TiRe2 (P63/mmc)

TiRe2 was built from ZrRe2 (P63/mmc) by replacing Zr by Ti.

How was it computed?
We optimised the atoms and lattice with plane-wave r2SCAN in our DFT code, keeping the symmetry. We then ran AM05 (VASP) on the result. For comparison we relaxed it with PBEsol (our DFT code) and the machine-learned potential PET-OMat-S.

Computing times, on virtual CPUs of a shared Intel Xeon (Granite Rapids) server
Method | k-points | One run
r2SCAN (our DFT code) | 7×7×4 | 2 min on 1 CPU
r2SCAN (VASP) | 7×7×4 | not given
PBEsol (our DFT code) | 7×7×4 | 57 s on 1 CPU
AM05 (VASP) | 7×7×4 | not given
revTPSS (VASP) | 7×7×4 | not given
PET-OMat-S | n/a | under 1 s on 1 CPU
One run is the wall time to compute the 12-atom cell from scratch, at fixed geometry with those k-points, plus any analysis of its bands, orbitals and charges, which differs between methods.

The density of states is a broadened average over interpolated bands, and can be 20% or more from the value at the Fermi level itself.

Where are the atoms?
data_TiRe2
_symmetry_space_group_name_H-M 'P63/mmc'
_symmetry_Int_Tables_number 194
_cell_length_a 5.16
_cell_length_b 5.16
_cell_length_c 8.391
_cell_angle_alpha 90
_cell_angle_beta 90
_cell_angle_gamma 120
loop_
_atom_site_label
_atom_site_fract_x
_atom_site_fract_y
_atom_site_fract_z
Ti1 0.3333 0.6667 0.0611
Re1 0.3448 0.1724 0.25
Re2 0 0 0

What does the calculation predict?
Formation energy (eV/atom): r2SCAN gives −0.255, PBEsol gives −0.183, PET-OMat-S gives −0.224
Volume per atom (Å³): r2SCAN gives 16.12, PBEsol gives 15.90, PET-OMat-S gives 16.39
Bulk modulus (GPa): PBEsol gives 277, PET-OMat-S gives 259
Density of states within 0.4 eV of E_F (states/eV per atom): r2SCAN gives 1.02, PBEsol gives 1.10, AM05 gives 1.12
Shear modulus (GPa): PBEsol gives 72, PET-OMat-S gives 51
Debye temperature from elasticity (K): PBEsol gives 297, PET-OMat-S gives 253

It has no band gap in r2SCAN, and the states at the Fermi level are mainly Re d and Ti d.

What is known of its stability?
At 0 K, PBEsol finds no imaginary vibration at the zone centre.